Relaxed structures: Mg2Ge3O8

The outermost plane of Mg on both faces of a (100) film of Mg2Ge3O8 was replaced by Zn or Sn. The film has 26 atoms in its cell. They relaxed, at the in-plane lattice that an earlier step gave it.

A (100) film of Mg2Ge3O8, about 10 Å thick (on the ordered crystal's own axes), relaxed in PBEsol (GPAW):
26
Lattice="4.8961 0 0 0 5.7135 0 0 0 21.9906" pbc="T T F"
Mg 3.346 0 7.083
O 0.308 0 7.427
O 2.478 1.588 7.53
O 2.478 4.126 7.53
O 0.068 2.857 7.58
Ge 0.925 1.389 8.548
Ge 0.925 4.324 8.548
Ge 3.363 2.857 8.579
O 1.631 0 9.593
O 1.71 2.857 9.605
O 4.256 1.538 9.651
O 4.256 4.175 9.651
Mg 3.346 0 10.728
Mg 0.134 2.857 11.263
O 4.119 1.318 12.34
O 4.119 4.395 12.34
O 1.77 0 12.386
O 1.848 2.857 12.398
Ge 0.117 0 13.412
Ge 2.555 1.468 13.443
Ge 2.555 4.246 13.443
O 3.411 0 14.411
O 1.002 1.269 14.461
O 1.002 4.445 14.461
O 3.171 2.857 14.564
Mg 0.133 2.857 14.908

A (100) film of Mg2Ge3O8, about 10 Å thick (on the ordered crystal's own axes), with Zn for the outermost Mg, relaxed in PBEsol (GPAW):
26
Lattice="4.8961 0 0 0 5.7135 0 0 0 20.8476" pbc="T T F"
Zn 3.549 0 6.636
O 0.499 0 6.88
O 2.665 1.589 6.922
O 2.665 4.124 6.922
O 0.273 2.857 7.014
Ge 1.122 1.396 7.986
Ge 3.56 2.857 7.967
Ge 1.122 4.317 7.986
O 1.83 0 9.015
O 1.94 2.857 9.003
O 4.445 1.543 9.085
O 4.445 4.171 9.085
Mg 3.5 0 10.118
Mg 4.876 2.857 10.729
O 1.54 0 11.844
O 3.931 1.314 11.762
O 1.65 2.857 11.833
O 3.931 4.399 11.762
Ge 4.815 0 12.88
Ge 2.358 1.46 12.861
Ge 2.358 4.253 12.861
O 3.207 0 13.834
O 0.815 1.268 13.926
O 0.815 4.446 13.926
O 2.98 2.857 13.968
Zn 4.827 2.857 14.212

A (100) film of Mg2Ge3O8, about 10 Å thick (on the ordered crystal's own axes), with Zn for the outermost Mg, relaxed in LDA (CP2K):
26
Lattice="4.8961 0 0 0 5.7135 0 0 0 20.8476" pbc="T T F"
Zn 3.515 0 6.701
O 0.462 0 6.951
O 2.632 1.587 7.002
O 2.632 4.127 7.002
O 0.232 2.857 7.078
Ge 1.087 1.394 8.022
Ge 3.528 2.857 8.001
Ge 1.087 4.32 8.022
O 1.778 0 9.025
O 1.904 2.857 9.014
O 4.42 1.553 9.093
O 4.42 4.161 9.093
Mg 3.472 0 10.117
Mg 0.008 2.857 10.731
O 1.576 0 11.834
O 3.956 1.304 11.755
O 1.702 2.857 11.823
O 3.956 4.409 11.755
Ge 4.848 0 12.847
Ge 2.392 1.463 12.826
Ge 2.392 4.251 12.826
O 3.247 0 13.77
O 0.848 1.27 13.846
O 0.848 4.443 13.846
O 3.017 2.857 13.897
Zn 4.861 2.857 14.147

A (100) film of Mg2Ge3O8, about 10 Å thick (on the ordered crystal's own axes), with Sn for the outermost Mg, relaxed in PBEsol (GPAW):
26
Lattice="4.8961 0 0 0 5.7135 0 0 0 20.8476" pbc="T T F"
Sn 3.601 0 5.748
O 0.51 0 6.919
O 2.789 1.51 6.969
O 0.373 2.857 7.007
O 2.789 4.203 6.969
Ge 1.201 1.387 8.015
Ge 3.658 2.857 7.968
Ge 1.201 4.326 8.015
O 2.047 2.857 8.974
O 1.868 0 9.059
O 4.536 1.565 9.106
O 4.536 4.149 9.106
Mg 3.592 0 10.055
Mg 4.784 2.857 10.793
O 3.839 1.292 11.742
O 3.839 4.422 11.742
O 1.612 2.857 11.789
O 1.433 0 11.873
Ge 2.279 1.47 12.832
Ge 2.279 4.244 12.832
Ge 4.718 0 12.88
O 3.106 0 13.841
O 0.69 1.346 13.879
O 2.97 2.857 13.929
O 0.69 4.367 13.879
Sn 4.775 2.857 15.1

A (100) film of Mg2Ge3O8, about 10 Å thick (on the ordered crystal's own axes), with Sn for the outermost Mg, relaxed in LDA (CP2K):
26
Lattice="4.8961 0 0 0 5.7135 0 0 0 20.8476" pbc="T T F"
Sn 3.613 0 5.842
O 0.53 0 6.993
O 2.796 1.514 7.047
O 2.796 4.2 7.047
O 0.374 2.857 7.078
Ge 3.668 2.857 8.002
Ge 1.21 1.386 8.063
Ge 1.21 4.327 8.063
O 2.065 2.857 8.987
O 1.856 0 9.074
O 4.554 1.575 9.121
O 4.554 4.139 9.121
Mg 3.596 0 10.04
Mg 4.78 2.857 10.808
O 3.822 1.282 11.727
O 3.822 4.432 11.727
O 1.624 2.857 11.773
O 1.414 0 11.861
Ge 4.708 0 12.845
Ge 2.269 1.47 12.784
Ge 2.269 4.243 12.784
O 3.105 0 13.77
O 0.683 1.343 13.801
O 0.683 4.371 13.801
O 2.949 2.857 13.855
Sn 4.763 2.857 15.006
